Computed properties of Fe5Sn2Ge (I4/mmm)

This crystal was derived from Fe5Si3 (Im-3m) by replacing 33.3% of the Si by Ge in an ordered pattern, then replacing Si by Sn.

How was it computed?
We optimised the atoms and lattice with plane-wave PBEsol in GPAW, keeping the symmetry.

Computing times, on virtual CPUs of a shared Intel Xeon server
Method | k-points | One run
PBEsol (GPAW) | 9×9×9 | 4 min on 8 CPUs
PBEsol+DMFT (w2dynamics) | 10×10×10 | not given
One run is the wall time to compute the 8-atom cell from scratch, at fixed geometry with those k-points, plus any analysis of its bands, orbitals and charges, which differs between methods. DMFT's k-points and times are for primitive cells, which can have fewer atoms, and one run covers its bands and all the iterations of its loop.

The density of states is a broadened average over interpolated bands, and can be 20% or more from the value at the Fermi level itself. The spins were started parallel, and another order may lie lower.

What does the calculation predict?
Method | Formation energy (eV/atom) | Spin moment per atom (μB) | Volume per atom (Å³) | Density of states at E_F (states/eV per atom)
PBEsol | 0.124 | 0.50 | 12.91 | 0.69

It has no band gap in PBEsol, and the states at the Fermi level are mainly Fe d. The machine-learned potential SevenNet-0 has no result, as it relaxes the crystal to another structure. Dynamical mean-field theory (PBEsol+DMFT in w2dynamics; U = 6.6 eV and J = 0.82 eV on Fe d) describes the paramagnet at 600 K. Such results depend on U and J. The paramagnet is a metal whose carriers scatter off the localised d electrons of Fe, so no mass enhancement is given. It has unscreened d moments of up to 2.4 μB.

What is known of its stability?
In PBEsol it is unstable against its elements.

Where are the atoms?
The crystal is tetragonal (I4/mmm). Its primitive cell in extended XYZ format, in Å:
8
Lattice="-2.9986 2.9346 2.9346 2.9986 -2.9346 2.9346 2.9986 2.9346 -2.9346" pbc="T T T"
Ge 2.999 0 0
Sn 0 2.935 0
Sn 0 0 2.935
Fe 0 0 0
Fe 1.499 1.467 1.467
Fe -1.499 1.467 1.467
Fe 1.499 1.467 -1.467
Fe 1.499 -1.467 1.467